Relaxed structures: SiC

Biaxial strain was applied to SiC in the (0001) plane. Positive strain is tensile. The atoms and the rest of the lattice relaxed, so that the only stress is the imposed one.

SiC (P3m1), -1.5% biaxial strain in the (0001) plane, relaxed in r2SCAN (VASP):
{"group": "P3m1", "cell": {"a": 3.031, "c": 47.964}, "sites": [["C", "1a", 0, 0, 0.1974], ["C", "1a", 0, 0, 0.3553], ["C", "1a", 0, 0, 0.5656], ["C", "1a", 0, 0, 0.6709], ["C", "1a", 0, 0, 0.7762], ["C", "1a", 0, 0, 0.9868], ["C", "1b", "1/3", "2/3", 0.0394], ["C", "1b", "1/3", "2/3", 0.1446], ["C", "1b", "1/3", "2/3", 0.2499], ["C", "1b", "1/3", "2/3", 0.4605], ["C", "1b", "1/3", "2/3", 0.6184], ["C", "1b", "1/3", "2/3", 0.8288], ["C", "1b", "1/3", "2/3", 0.9341], ["C", "1c", "2/3", "1/3", 0.0921], ["C", "1c", "2/3", "1/3", 0.3025], ["C", "1c", "2/3", "1/3", 0.4078], ["C", "1c", "2/3", "1/3", 0.5131], ["C", "1c", "2/3", "1/3", 0.7237], ["C", "1c", "2/3", "1/3", 0.8815], ["Si", "1a", 0, 0, 0.158], ["Si", "1a", 0, 0, 0.3159], ["Si", "1a", 0, 0, 0.5264], ["Si", "1a", 0, 0, 0.6316], ["Si", "1a", 0, 0, 0.7369], ["Si", "1a", 0, 0, 0.9474], ["Si", "1b", "1/3", "2/3", 0.0001], ["Si", "1b", "1/3", "2/3", 0.1054], ["Si", "1b", "1/3", "2/3", 0.2107], ["Si", "1b", "1/3", "2/3", 0.4211], ["Si", "1b", "1/3", "2/3", 0.579], ["Si", "1b", "1/3", "2/3", 0.7895], ["Si", "1b", "1/3", "2/3", 0.8948], ["Si", "1c", "2/3", "1/3", 0.0527], ["Si", "1c", "2/3", "1/3", 0.2632], ["Si", "1c", "2/3", "1/3", 0.3685], ["Si", "1c", "2/3", "1/3", 0.4738], ["Si", "1c", "2/3", "1/3", 0.6843], ["Si", "1c", "2/3", "1/3", 0.8421]]}

SiC (P3m1), +1.5% biaxial strain in the (0001) plane, relaxed in r2SCAN (VASP):
{"group": "P3m1", "cell": {"a": 3.123, "c": 47.72}, "sites": [["C", "1a", 0, 0, 0.1976], ["C", "1a", 0, 0, 0.3554], ["C", "1a", 0, 0, 0.5658], ["C", "1a", 0, 0, 0.6711], ["C", "1a", 0, 0, 0.7764], ["C", "1a", 0, 0, 0.987], ["C", "1b", "1/3", "2/3", 0.0395], ["C", "1b", "1/3", "2/3", 0.1448], ["C", "1b", "1/3", "2/3", 0.2501], ["C", "1b", "1/3", "2/3", 0.4607], ["C", "1b", "1/3", "2/3", 0.6186], ["C", "1b", "1/3", "2/3", 0.8289], ["C", "1b", "1/3", "2/3", 0.9342], ["C", "1c", "2/3", "1/3", 0.0923], ["C", "1c", "2/3", "1/3", 0.3027], ["C", "1c", "2/3", "1/3", 0.4079], ["C", "1c", "2/3", "1/3", 0.5132], ["C", "1c", "2/3", "1/3", 0.7239], ["C", "1c", "2/3", "1/3", 0.8817], ["Si", "1a", 0, 0, 0.1578], ["Si", "1a", 0, 0, 0.3157], ["Si", "1a", 0, 0, 0.5262], ["Si", "1a", 0, 0, 0.6315], ["Si", "1a", 0, 0, 0.7368], ["Si", "1a", 0, 0, 0.9473], ["Si", "1b", "1/3", "2/3", 0.1052], ["Si", "1b", "1/3", "2/3", 0.2105], ["Si", "1b", "1/3", "2/3", 0.421], ["Si", "1b", "1/3", "2/3", 0.5788], ["Si", "1b", "1/3", "2/3", 0.7893], ["Si", "1b", "1/3", "2/3", 0.8946], ["Si", "1b", "1/3", "2/3", 0.9999], ["Si", "1c", "2/3", "1/3", 0.0526], ["Si", "1c", "2/3", "1/3", 0.263], ["Si", "1c", "2/3", "1/3", 0.3683], ["Si", "1c", "2/3", "1/3", 0.4736], ["Si", "1c", "2/3", "1/3", 0.6841], ["Si", "1c", "2/3", "1/3", 0.842]]}

SiC (P3m1), +3% biaxial strain in the (0001) plane, relaxed in r2SCAN (VASP):
{"group": "P3m1", "cell": {"a": 3.17, "c": 47.609}, "sites": [["C", "1a", 0, 0, 0.1977], ["C", "1a", 0, 0, 0.3555], ["C", "1a", 0, 0, 0.5658], ["C", "1a", 0, 0, 0.6711], ["C", "1a", 0, 0, 0.7764], ["C", "1a", 0, 0, 0.9871], ["C", "1b", "1/3", "2/3", 0.0396], ["C", "1b", "1/3", "2/3", 0.1449], ["C", "1b", "1/3", "2/3", 0.2502], ["C", "1b", "1/3", "2/3", 0.4608], ["C", "1b", "1/3", "2/3", 0.6187], ["C", "1b", "1/3", "2/3", 0.829], ["C", "1b", "1/3", "2/3", 0.9343], ["C", "1c", "2/3", "1/3", 0.0924], ["C", "1c", "2/3", "1/3", 0.3027], ["C", "1c", "2/3", "1/3", 0.408], ["C", "1c", "2/3", "1/3", 0.5133], ["C", "1c", "2/3", "1/3", 0.724], ["C", "1c", "2/3", "1/3", 0.8818], ["Si", "1a", 0, 0, 0.1578], ["Si", "1a", 0, 0, 0.3156], ["Si", "1a", 0, 0, 0.5261], ["Si", "1a", 0, 0, 0.6314], ["Si", "1a", 0, 0, 0.7367], ["Si", "1a", 0, 0, 0.9472], ["Si", "1b", "1/3", "2/3", 0.1051], ["Si", "1b", "1/3", "2/3", 0.2104], ["Si", "1b", "1/3", "2/3", 0.4209], ["Si", "1b", "1/3", "2/3", 0.5788], ["Si", "1b", "1/3", "2/3", 0.7892], ["Si", "1b", "1/3", "2/3", 0.8945], ["Si", "1b", "1/3", "2/3", 0.9998], ["Si", "1c", "2/3", "1/3", 0.0525], ["Si", "1c", "2/3", "1/3", 0.263], ["Si", "1c", "2/3", "1/3", 0.3683], ["Si", "1c", "2/3", "1/3", 0.4736], ["Si", "1c", "2/3", "1/3", 0.6841], ["Si", "1c", "2/3", "1/3", 0.8419]]}

SiC (P3m1), +3% biaxial strain in the (0001) plane, other dimensions held, relaxed in r2SCAN (VASP):
{"group": "P3m1", "cell": {"a": 3.17, "c": 47.838}, "sites": [["C", "1a", 0, 0, 0.1976], ["C", "1a", 0, 0, 0.3555], ["C", "1a", 0, 0, 0.5658], ["C", "1a", 0, 0, 0.6711], ["C", "1a", 0, 0, 0.7764], ["C", "1a", 0, 0, 0.9871], ["C", "1b", "1/3", "2/3", 0.0395], ["C", "1b", "1/3", "2/3", 0.1448], ["C", "1b", "1/3", "2/3", 0.2501], ["C", "1b", "1/3", "2/3", 0.4608], ["C", "1b", "1/3", "2/3", 0.6186], ["C", "1b", "1/3", "2/3", 0.829], ["C", "1b", "1/3", "2/3", 0.9343], ["C", "1c", "2/3", "1/3", 0.0924], ["C", "1c", "2/3", "1/3", 0.3027], ["C", "1c", "2/3", "1/3", 0.408], ["C", "1c", "2/3", "1/3", 0.5133], ["C", "1c", "2/3", "1/3", 0.7239], ["C", "1c", "2/3", "1/3", 0.8818], ["Si", "1a", 0, 0, 0.1578], ["Si", "1a", 0, 0, 0.3157], ["Si", "1a", 0, 0, 0.5261], ["Si", "1a", 0, 0, 0.6314], ["Si", "1a", 0, 0, 0.7367], ["Si", "1a", 0, 0, 0.9472], ["Si", "1b", "1/3", "2/3", 0.1051], ["Si", "1b", "1/3", "2/3", 0.2104], ["Si", "1b", "1/3", "2/3", 0.4209], ["Si", "1b", "1/3", "2/3", 0.5788], ["Si", "1b", "1/3", "2/3", 0.7893], ["Si", "1b", "1/3", "2/3", 0.8946], ["Si", "1b", "1/3", "2/3", 0.9999], ["Si", "1c", "2/3", "1/3", 0.0525], ["Si", "1c", "2/3", "1/3", 0.263], ["Si", "1c", "2/3", "1/3", 0.3683], ["Si", "1c", "2/3", "1/3", 0.4736], ["Si", "1c", "2/3", "1/3", 0.6841], ["Si", "1c", "2/3", "1/3", 0.8419]]}
